Crystal record: In2GaAlSb4 (P-42m)

The starting structure is that of InAlSb2 (P-4m2), with 1/2 of the Al replaced by Ga in one ordered arrangement.

Method
VASP relaxed the cell in PBE, with PBE PAW potentials (Al, Ga_d, In_d, Sb), a 450 eV cutoff, Gaussian smearing of 0.02 eV. A copy was also relaxed with the machine-learned potential PET-OMAD-S.

Computing times, on virtual CPUs of a shared server
Method | k-points | One run
PBE (VASP) | 4×4×4 | 96 s on 1 CPU
PET-OMAD-S | n/a | under 1 s on 1 CPU
One run is the wall time to compute the 8-atom cell from scratch, at fixed geometry with those k-points, plus any analysis of its bands, orbitals and charges, which differs between methods.

Structure
The crystal is tetragonal (P-42m). Its primitive cell in POSCAR format:
In2GaAlSb4
1.0
6.4178 0 0
0 6.4178 0
0 0 6.454
Al Ga In Sb
1 1 2 4
Direct
0.5 0.5 0
0 0 0
0.5 0 0.5
0 0.5 0.5
0.25 0.25 0.2331
0.25 0.75 0.7669
0.75 0.75 0.2331
0.75 0.25 0.7669

Al has 4 Sb at 2.72 Å; In has 4 Sb at 2.85 Å; Ga has 4 Sb at 2.72 Å.

Properties
Property | PBE | PET-OMAD-S
Formation energy (eV/atom) | −0.129 | −0.087
Bulk modulus (GPa) | 42 | 44

Stability
At 0 K, PBE finds no imaginary vibration at the zone centre.